Relaxed structures: InGaO3

In InGaO3, one Ga atom in 6 was replaced by Cr, Mo or Ru. All runs used one cell of 30 atoms, in which the atoms and the lattice relaxed.

InGaO3 (P63/mmc), relaxed in HISS:
{"group": "P6_3/mmc", "cell": {"a": 3.293, "c": 11.983}, "sites": [["Ga", "2c", "1/3", "2/3", 0.25], ["In", "2a", 0, 0, 0], ["O", "2b", 0, 0, 0.25], ["O", "4f", "1/3", "2/3", 0.0871]]}

Cr substituting for Ga in InGaO3 (P63/mmc), 1 in 6, spin-polarized, relaxed in r2SCAN:
{"group": "P-62m", "cell": {"a": 5.763, "c": 12.032}, "sites": [["Cr", "1a", 0, 0, 0], ["Ga", "2c", "1/3", "2/3", 0], ["Ga", "3g", 0, 0.3334, 0.5], ["In", "6i", 0, 0.6665, 0.2502], ["O", "2e", 0, 0, 0.1632], ["O", "3f", 0, 0.6631, 0], ["O", "3g", 0, 0.6667, 0.5], ["O", "4h", "1/3", "2/3", 0.1628], ["O", "6i", 0, 0.3334, 0.3374]]}

Cr substituting for Ga in InGaO3 (P63/mmc), 1 in 6, spin-polarized, relaxed in PBEsol:
{"group": "P-62m", "cell": {"a": 5.771, "c": 12.03}, "sites": [["Cr", "1b", 0, 0, 0.5], ["Ga", "2d", "1/3", "2/3", 0.5], ["Ga", "3f", 0, 0.6666, 0], ["In", "6i", 0, 0.3332, 0.2501], ["O", "2e", 0, 0, 0.3378], ["O", "3f", 0, 0.3332, 0], ["O", "3g", 0, 0.332, 0.5], ["O", "4h", "1/3", "2/3", 0.3378], ["O", "6i", 0, 0.6664, 0.1632]]}

Cr substituting for Ga in InGaO3 (P63/mmc), 1 in 6, spin-polarized, relaxed in r2SCAN+rVV10:
{"group": "P-62m", "cell": {"a": 5.749, "c": 11.999}, "sites": [["Cr", "1a", 0, 0, 0], ["Ga", "2c", "1/3", "2/3", 0], ["Ga", "3g", 0, 0.3334, 0.5], ["In", "6i", 0, 0.6665, 0.2502], ["O", "2e", 0, 0, 0.1632], ["O", "3f", 0, 0.6632, 0], ["O", "3g", 0, 0.6667, 0.5], ["O", "4h", "1/3", "2/3", 0.1628], ["O", "6i", 0, 0.3334, 0.3374]]}

Mo substituting for Ga in InGaO3 (P63/mmc), 1 in 6, spin-polarized, relaxed in r2SCAN:
{"group": "P-62m", "cell": {"a": 5.801, "c": 12.122}, "sites": [["Ga", "2c", "1/3", "2/3", 0], ["Ga", "3g", 0, 0.3336, 0.5], ["In", "6i", 0, 0.6643, 0.2536], ["Mo", "1a", 0, 0, 0], ["O", "2e", 0, 0, 0.1704], ["O", "3f", 0, 0.6525, 0], ["O", "3g", 0, 0.6671, 0.5], ["O", "4h", "1/3", "2/3", 0.1633], ["O", "6i", 0, 0.3342, 0.3386]]}

Mo substituting for Ga in InGaO3 (P63/mmc), 1 in 6, spin-polarized, relaxed in PBEsol:
{"group": "P-62m", "cell": {"a": 5.824, "c": 12.099}, "sites": [["Ga", "2d", "1/3", "2/3", 0.5], ["Ga", "3f", 0, 0.6664, 0], ["In", "6i", 0, 0.3353, 0.2464], ["Mo", "1b", 0, 0, 0.5], ["O", "2e", 0, 0, 0.3312], ["O", "3f", 0, 0.3328, 0], ["O", "3g", 0, 0.334, 0.5], ["O", "4h", "1/3", "2/3", 0.3387], ["O", "6i", 0, 0.6656, 0.1625]]}

Mo substituting for Ga in InGaO3 (P63/mmc), 1 in 6, spin-polarized, relaxed in r2SCAN+rVV10:
{"group": "P-62m", "cell": {"a": 5.787, "c": 12.087}, "sites": [["Ga", "2d", "1/3", "2/3", 0.5], ["Ga", "3f", 0, 0.6665, 0], ["In", "6i", 0, 0.3357, 0.2464], ["Mo", "1b", 0, 0, 0.5], ["O", "2e", 0, 0, 0.3295], ["O", "3f", 0, 0.3329, 0], ["O", "3g", 0, 0.3475, 0.5], ["O", "4h", "1/3", "2/3", 0.3367], ["O", "6i", 0, 0.6659, 0.1614]]}

Ru substituting for Ga in InGaO3 (P63/mmc), 1 in 6, spin-polarized, relaxed in r2SCAN:
{"group": "P-62m", "cell": {"a": 5.802, "c": 12.053}, "sites": [["Ga", "2c", "1/3", "2/3", 0], ["Ga", "3g", 0, 0.3325, 0.5], ["In", "6i", 0, 0.6638, 0.2522], ["O", "2e", 0, 0, 0.166], ["O", "3f", 0, 0.6454, 0], ["O", "3g", 0, 0.6656, 0.5], ["O", "4h", "1/3", "2/3", 0.1652], ["O", "6i", 0, 0.3312, 0.3381], ["Ru", "1a", 0, 0, 0]]}

Ru substituting for Ga in InGaO3 (P63/mmc), 1 in 6, spin-polarized, relaxed in PBEsol:
{"group": "P-62m", "cell": {"a": 5.808, "c": 12.045}, "sites": [["Ga", "2d", "1/3", "2/3", 0.5], ["Ga", "3f", 0, 0.6674, 0], ["In", "6i", 0, 0.3359, 0.2482], ["O", "2e", 0, 0, 0.3348], ["O", "3f", 0, 0.3343, 0], ["O", "3g", 0, 0.351, 0.5], ["O", "4h", "1/3", "2/3", 0.3352], ["O", "6i", 0, 0.6686, 0.1624], ["Ru", "1b", 0, 0, 0.5]]}

Ru substituting for Ga in InGaO3 (P63/mmc), 1 in 6, spin-polarized, relaxed in r2SCAN+rVV10:
{"group": "P-62m", "cell": {"a": 5.788, "c": 12.018}, "sites": [["Ga", "2d", "1/3", "2/3", 0.5], ["Ga", "3f", 0, 0.6675, 0], ["In", "6i", 0, 0.3362, 0.2478], ["O", "2e", 0, 0, 0.3339], ["O", "3f", 0, 0.3344, 0], ["O", "3g", 0, 0.3545, 0.5], ["O", "4h", "1/3", "2/3", 0.3349], ["O", "6i", 0, 0.6688, 0.1619], ["Ru", "1b", 0, 0, 0.5]]}
